Crystal record: Zn2CdC3N6 (C2/m)

This crystal was derived from CdCN2 (R-3m) by replacing 66.7% of the Cd by Zn in an ordered pattern.

How was it computed?
Our DFT code relaxed the cell in r2SCAN, with our DFT code's soft PAW datasets, plane waves to 500 eV, Gaussian smearing of 0.02 eV. That geometry also served for the hybrid HSE06 (VASP). A copy was also relaxed with PBEsol (our DFT code).

Computing times, on virtual CPUs of a shared AMD EPYC server
Method | k-points | One run
r2SCAN (our DFT code) | 5×5×5 | 48 s on 1 CPU
PBEsol (our DFT code) | 5×5×5 | 26 s on 1 CPU
MS-B86bl (VASP) | 5×5×5 | not given
DD-r2SCANH (VASP) | 3×3×3 | not given
HSE06 (VASP) | 3×3×3 | not given
RPA@r2SCAN (VASP) | n/a | not given
One run is the wall time to compute the 12-atom cell from scratch, at fixed geometry with those k-points, plus any analysis of its bands, orbitals and charges, which differs between methods. One run of DD-r2SCANH (VASP) leaves out the run for its permittivity. The RPA's time for a cell covers about twenty starts of its program, on the primitive cell and several k-meshes, which count as one run.

The formation energy's elemental references include diamond-cubic C.

What does the calculation predict?
Property | Method and value
Band gap (eV) | r2SCAN gives 2.64, HSE06 gives 3.49, PBEsol gives 2.09
Formation energy (eV/atom) | r2SCAN gives −0.089, PBEsol gives 0.009
Volume per atom (Å³) | r2SCAN gives 11.41, PBEsol gives 11.27
Mean static permittivity | r2SCAN gives 15.2, PBEsol gives 16.1

In r2SCAN the gap is indirect; the valence edge is mainly N p; the conduction edge is mainly C p and Zn s. MS-B86bl in the program VASP disagrees on the formation energy, giving 0.184 eV/atom. The hybrid DD-r2SCANH in the program VASP disagrees on the band gap, giving 4.37 eV.

What is known of its stability?
At 0 K, r2SCAN finds no imaginary vibration at the zone centre. Its r2SCAN energy of mixing from CdCN2 and ZnCN2 in the R-3m structure is +9 meV/atom. The RPA's numerical error is about 5 meV per atom in a crystal with a clear gap and 15 in one without, or at times three times that, so it doesn't resolve smaller differences. In RPA@r2SCAN (VASP), at the r2SCAN geometry, this crystal's formation energy from the elements is 0.033 eV/atom, and its energy of mixing from CdCN2 and ZnCN2 in the R-3m structure is 3.9 meV/atom.

Where are the atoms?
{"space_group": "C2/m (No. 12)", "abc_angstrom": [5.786, 10.023, 5.099], "angles": [90, 112.16, 90], "sites": [["C", "4h", 0, 0.1771, 0.5], ["C", "2d", 0, 0.5, 0.5], ["N", "8j", 0.4032, 0.322, 0.2406], ["N", "4i", 0.4361, 0, 0.2416], ["Zn", "4g", 0, 0.3338, 0], ["Cd", "2a", 0, 0, 0]]}